Relaxed structures: SiC

Biaxial strain was applied to SiC in the (111) plane. Positive strain is tensile. The atoms and the rest of the lattice relaxed, so that the only stress is the imposed one.

SiC (F-43m), -2% biaxial strain in the (111) plane, relaxed in PBE (Quantum ESPRESSO):
{"group": "R3m", "cell": {"a": 3.034, "c": 7.614}, "sites": [["C", "3a", 0, 0, 0.9992], ["Si", "3a", 0, 0, 0.7508]]}

SiC (F-43m), -2% biaxial strain in the (111) plane, relaxed in rSCAN (GPAW):
{"group": "R3m", "cell": {"a": 3.019, "c": 7.574}, "sites": [["C", "3a", 0, 0, 0.9992], ["Si", "3a", 0, 0, 0.7508]]}

SiC (F-43m), -1% biaxial strain in the (111) plane, relaxed in PBE (Quantum ESPRESSO):
{"group": "R3m", "cell": {"a": 3.065, "c": 7.598}, "sites": [["C", "3a", 0, 0, 0.9996], ["Si", "3a", 0, 0, 0.7504]]}

SiC (F-43m), -1% biaxial strain in the (111) plane, relaxed in rSCAN (GPAW):
{"group": "R3m", "cell": {"a": 3.049, "c": 7.559}, "sites": [["C", "3a", 0, 0, 0.9996], ["Si", "3a", 0, 0, 0.7504]]}

SiC (F-43m), +1% biaxial strain in the (111) plane, relaxed in PBE (Quantum ESPRESSO):
{"group": "R3m", "cell": {"a": 3.127, "c": 7.568}, "sites": [["C", "3a", 0, 0, 0.0004], ["Si", "3a", 0, 0, 0.7496]]}

SiC (F-43m), +1% biaxial strain in the (111) plane, relaxed in rSCAN (GPAW):
{"group": "R3m", "cell": {"a": 3.111, "c": 7.53}, "sites": [["C", "3a", 0, 0, 0.9997], ["Si", "3a", 0, 0, 0.2503]]}

SiC (F-43m), +2% biaxial strain in the (111) plane, relaxed in PBE (Quantum ESPRESSO):
{"group": "R3m", "cell": {"a": 3.158, "c": 7.554}, "sites": [["C", "3a", 0, 0, 0.9993], ["Si", "3a", 0, 0, 0.2507]]}

SiC (F-43m), +2% biaxial strain in the (111) plane, relaxed in rSCAN (GPAW):
{"group": "R3m", "cell": {"a": 3.142, "c": 7.517}, "sites": [["C", "3a", 0, 0, 0.9994], ["Si", "3a", 0, 0, 0.2506]]}

SiC (F-43m), +2% biaxial strain in the (111) plane, other dimensions held, relaxed in PBE (Quantum ESPRESSO):
{"group": "R3m", "cell": {"a": 3.158, "c": 7.583}, "sites": [["C", "3a", 0, 0, 0.9995], ["Si", "3a", 0, 0, 0.2505]]}

SiC (F-43m), +2% biaxial strain in the (111) plane, other dimensions held, relaxed in rSCAN (GPAW):
{"group": "R3m", "cell": {"a": 3.142, "c": 7.545}, "sites": [["C", "3a", 0, 0, 0.9995], ["Si", "3a", 0, 0, 0.2505]]}
